Relaxed structures: Ge2SiN4

In Ge2SiN4, a fraction x of the Si atoms was replaced by Sn. Every composition used one cell of 14 atoms with 2 of these sites, and the atoms and the lattice relaxed.

Ge4SnSiN8 (Pm), relaxed in PBEsol (Quantum ESPRESSO):
{"group": "Pm", "cell": {"a": 7.998, "b": 3.107, "c": 8.099, "beta": 118.36}, "sites": [["Ge", "1a", 0.1542, 0, 0.7522], ["Ge", "1a", 0.2438, 0, 0.4209], ["Ge", "1a", 0.5961, 0, 0.8275], ["Ge", "1b", 0.8403, 0.5, 0.2362], ["N", "1a", 0.2857, 0, 0.005], ["N", "1a", 0.3355, 0, 0.6751], ["N", "1a", 0.7039, 0, 0.6636], ["N", "1a", 0.9805, 0, 0.295], ["N", "1b", 0.0111, 0.5, 0.6812], ["N", "1b", 0.3223, 0.5, 0.3625], ["N", "1b", 0.6654, 0.5, 0.9763], ["N", "1b", 0.6877, 0.5, 0.3493], ["Si", "1b", 0.7647, 0.5, 0.5902], ["Sn", "1b", 0.4089, 0.5, 0.1651]]}
